Relaxed structures: GaN

In GaN, one Ga atom in 24 was replaced by Ti or V. All runs used one cell of 48 atoms, in which the atoms and the lattice relaxed.

GaN (P63mc), relaxed in HSE03:
{"group": "P6_3mc", "cell": {"a": 3.187, "c": 5.182}, "sites": [["Ga", "2b", "1/3", "2/3", 0.5002], ["N", "2b", "1/3", "2/3", 0.123]]}

Ti substituting for Ga in GaN (P63mc), 1 in 24, spin-polarized, relaxed in r2SCAN (doubtful: the k-mesh, or the interpolation on it, may be too coarse):
{"group": "R3", "cell": {"a": 11.059, "c": 15.566}, "sites": [["Ga", "3a", 0, 0, 0.4991], ["Ga", "3a", 0, 0, 0.8334], ["Ga", "9b", 0.0001, 0.8338, 0.6664], ["Ga", "9b", 0.0001, 0.3334, 0.6666], ["Ga", "9b", 0.0001, 0.8315, 0.334], ["Ga", "9b", 0.0023, 0.5014, 0.4997], ["Ga", "9b", 0.1665, 0.3336, 0.5], ["Ga", "9b", 0.1667, 0.6669, 0.6665], ["Ga", "9b", 0.1676, 0.8322, 0.1667], ["N", "3a", 0, 0, 0.0401], ["N", "3a", 0, 0, 0.3726], ["N", "3a", 0, 0, 0.7077], ["N", "9b", 0.0003, 0.3335, 0.8743], ["N", "9b", 0.0004, 0.5003, 0.3741], ["N", "9b", 0.0004, 0.5, 0.7079], ["N", "9b", 0.001, 0.8348, 0.5406], ["N", "9b", 0.1614, 0.6667, 0.8753], ["N", "9b", 0.1665, 0.1657, 0.8742], ["N", "9b", 0.1668, 0.3341, 0.3745], ["Ti", "3a", 0, 0, 0.1698]]}

Ti substituting for Ga in GaN (P63mc), 1 in 24, spin-polarized, relaxed in PBEsol (doubtful: the k-mesh, or the interpolation on it, may be too coarse):
{"group": "R3", "cell": {"a": 11.059, "c": 15.591}, "sites": [["Ga", "3a", 0, 0, 0.4995], ["Ga", "3a", 0, 0, 0.8332], ["Ga", "9b", 0, 0.8338, 0.6664], ["Ga", "9b", 0, 0.3332, 0.6665], ["Ga", "9b", 0.0003, 0.8323, 0.3342], ["Ga", "9b", 0.0023, 0.5008, 0.4996], ["Ga", "9b", 0.166, 0.667, 0.6666], ["Ga", "9b", 0.1667, 0.8332, 0.4999], ["Ga", "9b", 0.1672, 0.3354, 0.1664], ["N", "3a", 0, 0, 0.0426], ["N", "3a", 0, 0, 0.3733], ["N", "3a", 0, 0, 0.7078], ["N", "9b", 0, 0.3333, 0.8743], ["N", "9b", 0.0002, 0.4999, 0.7077], ["N", "9b", 0.0004, 0.5002, 0.3743], ["N", "9b", 0.0004, 0.8339, 0.5408], ["N", "9b", 0.165, 0.6667, 0.8745], ["N", "9b", 0.1665, 0.166, 0.8747], ["N", "9b", 0.1668, 0.3338, 0.3743], ["Ti", "3a", 0, 0, 0.1689]]}

Ti substituting for Ga in GaN (P63mc), 1 in 24, spin-polarized, relaxed in r2SCAN+D3(BJ)-ATM (doubtful: the k-mesh, or the interpolation on it, may be too coarse):
{"group": "R3", "cell": {"a": 11.036, "c": 15.532}, "sites": [["Ga", "3a", 0, 0, 0.0001], ["Ga", "3a", 0, 0, 0.6657], ["Ga", "9b", 0.0001, 0.8338, 0.8331], ["Ga", "9b", 0.0001, 0.3334, 0.8333], ["Ga", "9b", 0.0001, 0.8315, 0.5007], ["Ga", "9b", 0.0023, 0.5014, 0.6664], ["Ga", "9b", 0.1665, 0.3336, 0.6667], ["Ga", "9b", 0.1668, 0.6669, 0.8332], ["Ga", "9b", 0.1676, 0.8322, 0.3334], ["N", "3a", 0, 0, 0.2068], ["N", "3a", 0, 0, 0.5392], ["N", "3a", 0, 0, 0.8743], ["N", "9b", 0.0003, 0.3335, 0.041], ["N", "9b", 0.0004, 0.5003, 0.5408], ["N", "9b", 0.0004, 0.5, 0.8746], ["N", "9b", 0.001, 0.8348, 0.7073], ["N", "9b", 0.1613, 0.6667, 0.042], ["N", "9b", 0.1665, 0.1656, 0.0409], ["N", "9b", 0.1668, 0.3341, 0.5411], ["Ti", "3a", 0, 0, 0.3366]]}

V substituting for Ga in GaN (P63mc), 1 in 24, spin-polarized, relaxed in r2SCAN:
{"group": "R3", "cell": {"a": 11.045, "c": 15.553}, "sites": [["Ga", "3a", 0, 0, 0.4993], ["Ga", "3a", 0, 0, 0.8334], ["Ga", "9b", 0, 0.8336, 0.6665], ["Ga", "9b", 0.0001, 0.3334, 0.6666], ["Ga", "9b", 0.0001, 0.8322, 0.3336], ["Ga", "9b", 0.0014, 0.5009, 0.4998], ["Ga", "9b", 0.1665, 0.1664, 0.0001], ["Ga", "9b", 0.1667, 0.3335, 0.5], ["Ga", "9b", 0.1673, 0.3345, 0.1666], ["N", "3a", 0, 0, 0.0407], ["N", "3a", 0, 0, 0.3732], ["N", "3a", 0, 0, 0.7077], ["N", "9b", 0, 0.3334, 0.541], ["N", "9b", 0.0002, 0.4999, 0.7078], ["N", "9b", 0.0003, 0.5002, 0.3742], ["N", "9b", 0.0005, 0.8342, 0.5408], ["N", "9b", 0.1633, 0.6667, 0.8749], ["N", "9b", 0.1666, 0.166, 0.8743], ["N", "9b", 0.1667, 0.3338, 0.3744], ["V", "3a", 0, 0, 0.1693]]}

V substituting for Ga in GaN (P63mc), 1 in 24, spin-polarized, relaxed in PBEsol:
{"group": "R3", "cell": {"a": 11.041, "c": 15.558}, "sites": [["Ga", "3a", 0, 0, 0.4994], ["Ga", "3a", 0, 0, 0.8334], ["Ga", "9b", 0, 0.3334, 0.3332], ["Ga", "9b", 0.0001, 0.8325, 0.3335], ["Ga", "9b", 0.0012, 0.5006, 0.4997], ["Ga", "9b", 0.1664, 0.1664, 0.6665], ["Ga", "9b", 0.1664, 0.1663, 0.0004], ["Ga", "9b", 0.1667, 0.8332, 0.5], ["Ga", "9b", 0.167, 0.3344, 0.1664], ["N", "3a", 0, 0, 0.0423], ["N", "3a", 0, 0, 0.3734], ["N", "3a", 0, 0, 0.7077], ["N", "9b", 0, 0.8319, 0.2077], ["N", "9b", 0, 0.4998, 0.7077], ["N", "9b", 0.0001, 0.3334, 0.5409], ["N", "9b", 0.0003, 0.8339, 0.5408], ["N", "9b", 0.0004, 0.5002, 0.3742], ["N", "9b", 0.1665, 0.1662, 0.8746], ["N", "9b", 0.1667, 0.3337, 0.3744], ["V", "3a", 0, 0, 0.1695]]}

V substituting for Ga in GaN (P63mc), 1 in 24, spin-polarized, relaxed in r2SCAN+D3(BJ)-ATM:
{"group": "R3", "cell": {"a": 11.022, "c": 15.519}, "sites": [["Ga", "3a", 0, 0, 0.4993], ["Ga", "3a", 0, 0, 0.8334], ["Ga", "9b", 0, 0.8336, 0.6665], ["Ga", "9b", 0.0001, 0.3334, 0.6666], ["Ga", "9b", 0.0001, 0.8321, 0.3336], ["Ga", "9b", 0.0014, 0.5009, 0.4998], ["Ga", "9b", 0.1665, 0.1664, 0.0001], ["Ga", "9b", 0.1667, 0.3335, 0.5001], ["Ga", "9b", 0.1672, 0.3345, 0.1666], ["N", "3a", 0, 0, 0.0407], ["N", "3a", 0, 0, 0.3731], ["N", "3a", 0, 0, 0.7077], ["N", "9b", 0, 0.3334, 0.541], ["N", "9b", 0.0002, 0.4999, 0.7078], ["N", "9b", 0.0003, 0.5002, 0.3742], ["N", "9b", 0.0005, 0.8342, 0.5407], ["N", "9b", 0.1633, 0.6667, 0.8749], ["N", "9b", 0.1666, 0.166, 0.8743], ["N", "9b", 0.1667, 0.3338, 0.3744], ["V", "3a", 0, 0, 0.1694]]}

V substituting for Ga in GaN (P63mc), 1 in 24, spin-polarized, relaxed in HSE03:
{"group": "R3", "cell": {"a": 11.057, "c": 15.547}, "sites": [["Ga", "3a", 0, 0, 0.4994], ["Ga", "3a", 0, 0, 0.8335], ["Ga", "9b", 0, 0.3334, 0.6667], ["Ga", "9b", 0, 0.8336, 0.6666], ["Ga", "9b", 0.0001, 0.8322, 0.3337], ["Ga", "9b", 0.0013, 0.5009, 0.4999], ["Ga", "9b", 0.1665, 0.1664, 0.0001], ["Ga", "9b", 0.1666, 0.3335, 0.5001], ["Ga", "9b", 0.1672, 0.8327, 0.1668], ["N", "3a", 0, 0, 0.0406], ["N", "3a", 0, 0, 0.3732], ["N", "3a", 0, 0, 0.7076], ["N", "9b", 0, 0.3334, 0.5409], ["N", "9b", 0.0002, 0.4999, 0.7077], ["N", "9b", 0.0003, 0.5002, 0.3741], ["N", "9b", 0.0005, 0.8342, 0.5407], ["N", "9b", 0.1636, 0.6667, 0.8748], ["N", "9b", 0.1666, 0.1661, 0.8743], ["N", "9b", 0.1668, 0.3338, 0.3744], ["V", "3a", 0, 0, 0.1691]]}

V substituting for Ga in GaN (P63mc), 1 in 24, spin-polarized, relaxed in HSE06:
{"group": "R3", "cell": {"a": 11.05, "c": 15.536}, "sites": [["Ga", "3a", 0, 0, 0.0002], ["Ga", "3a", 0, 0, 0.6661], ["Ga", "9b", 0, 0.3334, 0.8334], ["Ga", "9b", 0, 0.8336, 0.8332], ["Ga", "9b", 0.0001, 0.8322, 0.5003], ["Ga", "9b", 0.0013, 0.5009, 0.6666], ["Ga", "9b", 0.1665, 0.1664, 0.1668], ["Ga", "9b", 0.1666, 0.3335, 0.6668], ["Ga", "9b", 0.1672, 0.8327, 0.3334], ["N", "3a", 0, 0, 0.2073], ["N", "3a", 0, 0, 0.5398], ["N", "3a", 0, 0, 0.8743], ["N", "9b", 0, 0.3334, 0.7076], ["N", "9b", 0.0002, 0.4999, 0.8744], ["N", "9b", 0.0003, 0.5002, 0.5408], ["N", "9b", 0.0005, 0.8342, 0.7074], ["N", "9b", 0.1635, 0.6667, 0.0414], ["N", "9b", 0.1666, 0.1661, 0.0409], ["N", "9b", 0.1668, 0.3338, 0.541], ["V", "3a", 0, 0, 0.3358]]}
